Magnetic moments of BaRhFeO4 (Pmmn)

The starting structure is that of SrRh2O4 (Pmmn), with the Rh on one of its sites replaced by Fe, and Sr replaced by Ba.

VASP relaxed the atoms and the lattice in PBE+U, with PBE PAW potentials (O, Fe_pv, Rh_pv, Ba_sv_GW), a 520 eV cutoff, Gaussian smearing of 0.05 eV, U = 5.3 eV on Fe d and 4×2×4 k-points along the computed cell's own vectors. r2SCAN was run once at that geometry, with no U, from the same starting spins. The spins are collinear and spin–orbit coupling is left out, so no moment has an orbital part. An atom's moment is the part within a sphere round it, so the atoms' moments needn't add up to the cell's. In a test, such moments on V to Ni lay typically 0.2 to 0.4 μB from measured ordered moments. In a test, a search of spin orders like the one below ended with antiparallel spins for three in four known antiferromagnets, and with parallel ones for seven in eight ferromagnets.

Computing times, on virtual CPUs of a shared Intel Xeon server
Method | k-points | Work | Runs | Total CPU time
PBE+U (VASP) | 4×2×4 | 1 cell of 28 atoms, relaxed | 6 | 6 h
r2SCAN (VASP) | 4×2×4 | 1 cell of 28 atoms, fixed geometry | 1 | 2.5 h
A total includes any relaxation, mostly from another method's geometry, and further runs for band edges, spin states, other properties or references, whose cells and meshes can differ.

The PBE+U formation energy is against the pure elements, each relaxed by the same method but with no U on Fe. It includes the fitted corrections of Wang et al. (2021) that the Materials Project uses: −0.687 eV for each O and −2.256 eV for each Fe. In a test on known compounds, such values lay typically 0.05 eV per atom from measured enthalpies, and over 0.18 in one case of ten. It doesn't show whether the crystal is stable against other compounds.

The crystal is orthorhombic (Pmmn). Its 28-atom cell in JSON:
{"lattice_angstrom": [[6.205, 0.0, 0.0], [0.0, 12.2996, 0.0], [0.0, 0.0, 5.317]], "species": ["O", "O", "O", "O", "O", "O", "O", "O", "O", "O", "O", "O", "O", "O", "O", "O", "Fe", "Fe", "Fe", "Fe", "Rh", "Rh", "Rh", "Rh", "Ba", "Ba", "Ba", "Ba"], "fractional": [[0.0, 0.168, 0.1713], [0.0, 0.6655, 0.8288], [0.0, 0.3345, 0.8288], [0.0, 0.832, 0.1713], [0.7515, 0.1585, 0.6629], [0.7485, 0.3415, 0.3371], [0.7485, 0.6585, 0.3371], [0.7515, 0.8415, 0.6629], [0.5, 0.1655, 0.1712], [0.5, 0.8345, 0.1712], [0.5, 0.332, 0.8287], [0.5, 0.668, 0.8287], [0.2485, 0.1585, 0.6629], [0.2515, 0.3415, 0.3371], [0.2515, 0.6585, 0.3371], [0.2485, 0.8415, 0.6629], [0.0, 0.7404, 0.498], [0.0, 0.2596, 0.498], [0.5, 0.7596, 0.502], [0.5, 0.2404, 0.502], [0.75, 0.75, 0.0], [0.75, 0.25, 0.0], [0.25, 0.25, 0.0], [0.25, 0.75, 0.0], [0.0, 0.5, 0.1213], [0.0, 0.0, 0.4583], [0.5, 0.5, 0.5417], [0.5, 0.0, 0.8787]]}

Spin moments in μB, in the same order of atoms:
PBE+U: −0.08 0.09 −0.09 0.08 −0.17 −0.17 0.17 0.17 −0.09 0.09 −0.08 0.08 −0.17 −0.17 0.17 0.17 4.26 −4.26 4.26 −4.26 0.06 −0.06 −0.06 0.06 0.00 0.00 0.00 0.00
r2SCAN: −0.11 0.12 −0.12 0.11 −0.22 −0.22 0.22 0.22 −0.12 0.12 −0.11 0.11 −0.22 −0.22 0.22 0.22 4.09 −4.09 4.09 −4.09 0.06 −0.06 −0.06 0.06 0.00 0.00 0.00 0.00

Property | Method and value
Net spin moment of the 28-atom cell | PBE+U gives 0.00 μB, r2SCAN gives 0.00 μB
Formation energy | PBE+U gives −1.945 eV/atom
Volume | PBE+U gives 14.49 Å³ per atom

In PBE+U the state given has antiparallel spins that cancel, and a gap at the computed k-points. Its spins started with sizes of 5 μB on Fe. The crystal was first relaxed from a start with parallel spins, and two other patterns of signs were then tried at that geometry. The lower lay 1 meV per atom of Fe below the first state, so it was relaxed in its turn and is the one given. The first had parallel spins, with a net moment of 20.00 μB for this cell. So small a difference leaves the true order open. The relaxation kept the symmetry of the atoms and their starting spins. Any distortions of under 0.02 Å were then averaged out.